CsRbLi2GeO4 (P-1)

This crystal was modelled from Rb2Li2SiO4 (P-1) by replacing 50% of the Rb by Cs in an ordered pattern, then replacing Si by Ge.

r2SCAN: meta-GGA DFT (VASP), gave the structure
HSE06: hybrid DFT (VASP), at the r2SCAN geometry
PBEsol: plane-wave DFT (VASP), relaxed for itself
MACE-MPA-0+D3(BJ): machine-learned potential, relaxed for itself

Computing times, on virtual CPUs of a shared Intel Xeon server
Method | k-points | One run
r2SCAN (VASP) | 4×4×3 | 6.2 min on 4 CPUs
PBEsol (VASP) | 4×4×3 | 4.4 min on 2 CPUs
mBJ (VASP) | 4×4×3 | 9.1 min on 2 CPUs
TASK (VASP) | 4×4×3 | 8 min on 2 CPUs
HSE06 (VASP) | 2×2×2 | 3.6 min on 12 CPUs
MACE-MPA-0+D3(BJ) | n/a | under 1 s on 1 CPU
One run is the wall time to compute the 18-atom cell from scratch, at fixed geometry with those k-points, plus any analysis of its bands, orbitals and charges, which differs between methods.

Triclinic, P-1 (No. 2), with a = 5.655 Å, b = 5.812 Å, c = 8.967 Å, α = 83.3°, β = 74.7°, γ = 86.1°
Li 2i (0.196, 0.588, 0.420), 2i (0.430, 0.183, 0.438)
O 2i (0.135, 0.361, 0.605), 2i (0.227, 0.202, 0.910), 2i (0.591, 0.136, 0.607), 2i (0.484, 0.432, 0.280)
Ge 2i (0.354, 0.316, 0.719)
Cs 2i (0.028, 0.152, 0.268)
Rb 2i (0.294, 0.724, 0.019)

At 0 K, MACE-MPA-0+D3(BJ) finds no imaginary vibration in a supercell of 72 atoms.

Property | Method and value
Band gap (eV) | r2SCAN gives 4.47, HSE06 gives 5.48, PBEsol gives 3.75
Formation energy (eV/atom) | r2SCAN gives −2.028, PBEsol gives −1.903, MACE-MPA-0+D3(BJ) gives −2.023
Volume per atom (Å³) | r2SCAN gives 15.67, PBEsol gives 15.48, MACE-MPA-0+D3(BJ) gives 15.83
Bulk modulus (GPa) | MACE-MPA-0+D3(BJ) gives 43
Harmonic-mean electron mass (m_e) | r2SCAN gives 0.427, PBEsol gives 0.406

In r2SCAN the gap is indirect; the valence edge is mainly O p.